Relaxed structures: Al4P2AsSb

One point defect at a time was put into Al4P2AsSb: As vacancy; Al vacancy. The perfect cell has 32 atoms. Its lattice was held, and the atoms relaxed.

A neutral As vacancy in Al4P2AsSb (P-42m), 32-atom cell, spin-polarized, relaxed in PBE (VASP):
{"group": "I-42m", "cell": {"a": 11.476, "c": 11.494}, "sites": [["Al", "8i", 0.0912, 0.0912, 0.8495], ["Al", "8i", 0.1301, 0.1301, 0.375], ["Al", "16j", 0.1182, 0.3737, 0.1334], ["As", "2b", 0, 0, 0.5], ["As", "4c", 0, 0.5, 0], ["P", "16j", 0.0015, 0.2504, 0.2593], ["Sb", "8i", 0.2266, 0.2266, 0.9939]]}

A neutral Al vacancy in Al4P2AsSb (P-42m), 32-atom cell, relaxed in PBE (VASP):
31
Lattice="-8.1147 -5.7469 0 8.1147 -5.7469 0 0 -5.7469 8.1147" pbc="T T T"
As 4.057 -5.76 0.103
Al -4.057 -4.187 1.802
P -2.014 -8.639 2.036
P 2.069 -8.565 2.036
P 6.046 -8.565 2.036
P 2.014 -2.892 2.036
Al 0.032 -9.945 2.086
Al -0.032 -4.199 2.086
Al -4.057 -9.934 2.158
As -0.031 -11.491 4.032
Sb -4.057 -5.781 3.953
As 0.031 -5.744 4.032
Al -2.055 -12.96 4.133
Al -6.201 -7.315 4.064
Al -1.914 -7.315 4.064
Al 2.055 -7.213 4.133
Sb -4.057 -11.168 4.717
Al 0.022 -15.678 5.973
Al -0.022 -9.931 5.973
P -6.095 -8.661 6.015
P -2.02 -8.661 6.015
P 2.047 -8.673 6.065
P 6.068 -8.673 6.065
Al 4.057 -10.006 6.153
As -4.057 -11.548 7.847
Al 2.108 -13.084 8.047
Al -2.108 -7.337 8.047
Al -2.121 -13.099 8.079
Sb -0.025 -11.509 8.077
Al 2.121 -7.352 8.079
Sb 0.025 -5.762 8.077
